Crystal record: TiAs2O6Br2 (P-3)

TiAs2O6Br2 was built from TiP2O6F2 (P-3) by replacing P by As, then replacing F by Br.

Structure relaxed by rVV10 in our DFT code. Also run on that structure: G0W0@PBEsol (VASP). Relaxed separately: the machine-learned potential SevenNet-0+D3(BJ) and r2SCAN+D3(BJ) (our DFT code).

Computing times, on virtual CPUs of a shared AMD EPYC server
Method | k-points | One run
rVV10 (our DFT code) | 6×6×4 | 31 s on 1 CPU
r2SCAN+D3(BJ) (our DFT code) | 6×6×4 | 24 s on 1 CPU
SCAN+rVV10 (VASP) | 6×6×4 | not given
SCAN0 (VASP) | 3×3×2 | not given
HSE06+D3(BJ) (our DFT code) | 4×4×3 | 45 s on 1 CPU
G0W0@PBEsol (VASP) | 4×4×3 | not given
evGW0@r2SCAN (VASP) | 3×3×2 | not given
G0W0+BSE (VASP) | 5×5×3 | not given
SevenNet-0+D3(BJ) | n/a | under 1 s on 1 CPU
One run is the wall time to compute the 11-atom cell from scratch, at fixed geometry with those k-points, plus any analysis of its bands, orbitals and charges, which differs between methods. Semilocal runs correct the energies, forces and stresses of HSE06+D3(BJ) (our DFT code) for a coarse k-mesh, and a single run's time leaves them out. The time of a method with +BSE in its name includes its semilocal bands and screening, but not the run whose gap it borrows.

The G0W0@PBEsol k-mesh misses a band edge, which was reached by a step of 0.08 eV along the rVV10 bands. The formation energy's elemental references include the Br2 molecule. The geometry comes from the rVV10 functional, which tends to make lattice constants too large, by up to about 3%.

The crystal is trigonal, P-3 (No. 147), with a = 5.532 Å, c = 7.116 Å. Its sites are O 6g (0.1005, 0.3325, 0.156); Br 2d (2/3, 1/3, 0.448); As 2d (1/3, 2/3, 0.224); Ti 1a (0, 0, 0). Ti has 6 O at 1.98 Å; As has 1 Br at 2.34 and 3 O at 1.71 Å.

Property | rVV10 | G0W0@PBEsol | SevenNet-0+D3(BJ) | r2SCAN+D3(BJ)
Band gap (eV) | 1.25 | 3.74 | n/a | 2.18
Formation energy (eV/atom) | −1.532 | n/a | −1.484 | −1.600
Volume per atom (Å³) | 17.15 | n/a | 16.84 | 16.56
Mean static permittivity | n/a | n/a | n/a | 15.4
Bulk modulus (GPa) | 48 | n/a | 47 | 58
Harmonic-mean electron mass (m_e) | 1.015 | n/a | n/a | n/a

In rVV10 the gap is indirect; the valence edge is mainly Br p. The self-consistent evGW0@r2SCAN in the program VASP gives a band gap of 4.35 eV. Excitons were added by the Bethe-Salpeter equation (G0W0+BSE, in VASP), on r2SCAN bands moved rigidly to the gap of G0W0@PBEsol. In tests, such excitons' binding energies lay 10 to 90% above those of published calculations. The ions are held still. In a polar crystal their screening weakens the real binding, at times severalfold if it is well under 1 eV. The equation's k-mesh and limited bands can put its refractive index 5% off, or 10% near the absorption edge. Too narrow a borrowed gap puts the excitons too low by as much, and an index too high. In G0W0+BSE, the lowest direct exciton's binding energy is 0.65 eV and the mean refractive index at 589 nm is 2.11. The binding energy counts from the smallest direct gap, and that exciton is dark or weak.

At 0 K, rVV10 finds no imaginary vibration at the zone centre.